Relaxed structures: Mg4ZnSe5

In Mg4ZnSe5, every Mg atom was replaced by Be or Ca. Each began in the structure of Mg4ZnSe5, and the atoms and the lattice relaxed within its symmetry.

Mg4ZnSe5 (I-4m2), relaxed in PBEsol+U (VASP):
{"group": "I-4m2", "cell": {"a": 4.138, "c": 29.519}, "sites": [["Mg", "4e", 0, 0, 0.0962], ["Mg", "4e", 0, 0, 0.3013], ["Se", "2c", 0, 0.5, 0.25], ["Se", "4f", 0, 0.5, 0.0449], ["Se", "4f", 0, 0.5, 0.6475], ["Zn", "2b", 0, 0, 0.5]]}

Mg4ZnSe5 (I-4m2), relaxed in WC (SIESTA):
{"group": "I-4m2", "cell": {"a": 4.178, "c": 29.487}, "sites": [["Mg", "4e", 0, 0, 0.0958], ["Mg", "4e", 0, 0, 0.3015], ["Se", "2c", 0, 0.5, 0.25], ["Se", "4f", 0, 0.5, 0.0446], ["Se", "4f", 0, 0.5, 0.6471], ["Zn", "2b", 0, 0, 0.5]]}

Be4ZnSe5 (I-4m2), relaxed in r2SCAN (our DFT code):
{"group": "I-4m2", "cell": {"a": 3.712, "c": 26.488}, "sites": [["Be", "4e", 0, 0, 0.1056], ["Be", "4e", 0, 0, 0.2981], ["Se", "2c", 0, 0.5, 0.25], ["Se", "4f", 0, 0.5, 0.0582], ["Se", "4f", 0, 0.5, 0.6538], ["Zn", "2b", 0, 0, 0.5]]}

Be4ZnSe5 (I-4m2), relaxed in PBEsol+U (VASP):
{"group": "I-4m2", "cell": {"a": 3.688, "c": 26.299}, "sites": [["Be", "4e", 0, 0, 0.1054], ["Be", "4e", 0, 0, 0.2982], ["Se", "2c", 0, 0.5, 0.25], ["Se", "4f", 0, 0.5, 0.0578], ["Se", "4f", 0, 0.5, 0.6537], ["Zn", "2b", 0, 0, 0.5]]}

Ca4ZnSe5 (I-4m2), relaxed in PBEsol (our DFT code):
{"group": "I-4m2", "cell": {"a": 4.39, "c": 32.769}, "sites": [["Ca", "4e", 0, 0, 0.0908], ["Ca", "4e", 0, 0, 0.3031], ["Se", "2c", 0, 0.5, 0.25], ["Se", "4f", 0, 0.5, 0.0377], ["Se", "4f", 0, 0.5, 0.6438], ["Zn", "2b", 0, 0, 0.5]]}

Ca4ZnSe5 (I-4m2), relaxed in PBEsol+U (VASP):
{"group": "I-4m2", "cell": {"a": 4.389, "c": 32.778}, "sites": [["Ca", "4e", 0, 0, 0.0903], ["Ca", "4e", 0, 0, 0.3032], ["Se", "2c", 0, 0.5, 0.25], ["Se", "4f", 0, 0.5, 0.037], ["Se", "4f", 0, 0.5, 0.6435], ["Zn", "2b", 0, 0, 0.5]]}

Ca4ZnSe5 (I-4m2), relaxed in WC (SIESTA):
{"group": "I-4m2", "cell": {"a": 4.371, "c": 32.833}, "sites": [["Ca", "4e", 0, 0, 0.0903], ["Ca", "4e", 0, 0, 0.3033], ["Se", "2c", 0, 0.5, 0.25], ["Se", "4f", 0, 0.5, 0.0375], ["Se", "4f", 0, 0.5, 0.6434], ["Zn", "2b", 0, 0, 0.5]]}
